Relaxed structures: NaAgZnSnS4

Biaxial strain was applied to NaAgZnSnS4 in the (100) plane. Positive strain is tensile. The atoms and the rest of the lattice relaxed, so that the only stress is the imposed one.

NaAgZnSnS4 (I-4), relaxed in HSE06 (VASP):
{"group": "I-4", "cell": {"a": 5.488, "c": 12.736}, "sites": [["Ag", "2c", 0, 0.5, 0.25], ["Na", "2d", 0, 0.5, 0.75], ["S", "8g", 0.2391, 0.2554, 0.1095], ["Sn", "2b", 0, 0, 0.5], ["Zn", "2a", 0, 0, 0]]}

NaAgZnSnS4 (I-4), +1% biaxial strain in the (100) plane, relaxed in HSE06 (VASP):
{"group": "C2", "cell": {"a": 7.743, "b": 12.863, "c": 5.407, "beta": 134.28}, "sites": [["Ag", "2b", 0, 0.2497, 0.5], ["Na", "2b", 0, 0.7503, 0.5], ["S", "4c", 0.2394, 0.1092, 0.4945], ["S", "4c", 0.244, 0.3908, 0.9826], ["Sn", "2a", 0, 0.5001, 0], ["Zn", "2a", 0, 0.9999, 0]]}

NaAgZnSnS4 (I-4), +1% biaxial strain in the (100) plane, relaxed in PBEsol (GPAW):
{"group": "C2", "cell": {"a": 7.657, "b": 12.715, "c": 5.345, "beta": 134.25}, "sites": [["Ag", "2b", 0, 0.2497, 0.5], ["Na", "2b", 0, 0.7504, 0.5], ["S", "4c", 0.232, 0.1112, 0.4867], ["S", "4c", 0.2441, 0.3888, 0.9755], ["Sn", "2a", 0, 0.5003, 0], ["Zn", "2a", 0, 0.9997, 0]]}

NaAgZnSnS4 (I-4), +1% biaxial strain in the (100) plane, relaxed in r2SCAN (VASP):
{"group": "C2", "cell": {"a": 7.7, "b": 12.83, "c": 5.376, "beta": 134.28}, "sites": [["Ag", "2b", 0, 0.2498, 0.5], ["Na", "2b", 0, 0.7502, 0.5], ["S", "4c", 0.2369, 0.11, 0.4898], ["S", "4c", 0.2462, 0.39, 0.9825], ["Sn", "2a", 0, 0.5002, 0], ["Zn", "2a", 0, 0.9998, 0]]}

NaAgZnSnS4 (I-4), +2% biaxial strain in the (100) plane, relaxed in HSE06 (VASP):
{"group": "C2", "cell": {"a": 7.725, "b": 12.991, "c": 5.325, "beta": 133.56}, "sites": [["Ag", "2b", 0, 0.2495, 0.5], ["Na", "2b", 0, 0.7506, 0.5], ["S", "4c", 0.2397, 0.1088, 0.4945], ["S", "4c", 0.2435, 0.3912, 0.9817], ["Sn", "2a", 0, 0.5003, 0], ["Zn", "2a", 0, 0.9997, 0]]}

NaAgZnSnS4 (I-4), +2% biaxial strain in the (100) plane, relaxed in PBEsol (GPAW):
{"group": "C2", "cell": {"a": 7.635, "b": 12.84, "c": 5.258, "beta": 133.49}, "sites": [["Ag", "2b", 0, 0.2495, 0.5], ["Na", "2b", 0, 0.7506, 0.5], ["S", "4c", 0.2322, 0.1109, 0.4864], ["S", "4c", 0.2436, 0.3891, 0.9743], ["Sn", "2a", 0, 0.5005, 0], ["Zn", "2a", 0, 0.9994, 0]]}

NaAgZnSnS4 (I-4), +2% biaxial strain in the (100) plane, relaxed in r2SCAN (VASP):
{"group": "C2", "cell": {"a": 7.68, "b": 12.957, "c": 5.29, "beta": 133.53}, "sites": [["Ag", "2b", 0, 0.7504, 0.5], ["Na", "2b", 0, 0.2495, 0.5], ["S", "4c", 0.2369, 0.8903, 0.9846], ["S", "4c", 0.2456, 0.6097, 0.5095], ["Sn", "2a", 0, 0.4995, 0], ["Zn", "2a", 0, 0.0007, 0]]}

NaAgZnSnS4 (I-4), +3% biaxial strain in the (100) plane, relaxed in HSE06 (VASP):
{"group": "C2", "cell": {"a": 7.707, "b": 13.118, "c": 5.241, "beta": 132.82}, "sites": [["Ag", "2b", 0, 0.2493, 0.5], ["Na", "2b", 0, 0.7508, 0.5], ["S", "4c", 0.24, 0.1085, 0.4945], ["S", "4c", 0.2432, 0.3915, 0.9808], ["Sn", "2a", 0, 0.5003, 0], ["Zn", "2a", 0, 0.9996, 0]]}

NaAgZnSnS4 (I-4), +3% biaxial strain in the (100) plane, relaxed in PBEsol (GPAW):
{"group": "C2", "cell": {"a": 7.612, "b": 12.966, "c": 5.168, "beta": 132.71}, "sites": [["Ag", "2b", 0, 0.2492, 0.5], ["Na", "2b", 0, 0.7509, 0.5], ["S", "4c", 0.2324, 0.1106, 0.4862], ["S", "4c", 0.243, 0.3894, 0.9733], ["Sn", "2a", 0, 0.5007, 0], ["Zn", "2a", 0, 0.9992, 0]]}

NaAgZnSnS4 (I-4), +3% biaxial strain in the (100) plane, relaxed in r2SCAN (VASP):
{"group": "C2", "cell": {"a": 7.656, "b": 13.084, "c": 5.201, "beta": 132.75}, "sites": [["Ag", "2a", 0, 0.2492, 0], ["Na", "2a", 0, 0.7511, 0], ["S", "4c", 0.2374, 0.1094, 0.9891], ["S", "4c", 0.2451, 0.3906, 0.4806], ["Sn", "2b", 0, 0.5006, 0.5], ["Zn", "2b", 0, 0.9992, 0.5]]}

NaAgZnSnS4 (I-4), +3% biaxial strain in the (100) plane, other dimensions held, relaxed in HSE06 (VASP):
{"group": "C2", "cell": {"a": 7.879, "b": 13.118, "c": 5.489, "beta": 134.15}, "sites": [["Ag", "2b", 0, 0.7503, 0.5], ["Na", "2b", 0, 0.2496, 0.5], ["S", "4c", 0.2399, 0.8927, 0.9821], ["S", "4c", 0.2415, 0.6073, 0.5026], ["Sn", "2a", 0, 0.4999, 0], ["Zn", "2a", 0, 0.0001, 0]]}

NaAgZnSnS4 (I-4), +3% biaxial strain in the (100) plane, other dimensions held, relaxed in PBEsol (GPAW):
{"group": "C2", "cell": {"a": 7.796, "b": 12.966, "c": 5.43, "beta": 134.15}, "sites": [["Ag", "2b", 0, 0.7503, 0.5], ["Na", "2b", 0, 0.2497, 0.5], ["S", "4c", 0.2317, 0.8906, 0.9737], ["S", "4c", 0.2411, 0.6094, 0.5103], ["Sn", "2a", 0, 0.4998, 0], ["Zn", "2a", 0, 0.0002, 0]]}

NaAgZnSnS4 (I-4), +3% biaxial strain in the (100) plane, other dimensions held, relaxed in r2SCAN (VASP):
{"group": "C2", "cell": {"a": 7.836, "b": 13.084, "c": 5.458, "beta": 134.15}, "sites": [["Ag", "2b", 0, 0.7504, 0.5], ["Na", "2b", 0, 0.2495, 0.5], ["S", "4c", 0.2372, 0.8918, 0.9816], ["S", "4c", 0.2434, 0.6082, 0.5072], ["Sn", "2a", 0, 0.4999, 0], ["Zn", "2a", 0, 0.0002, 0]]}
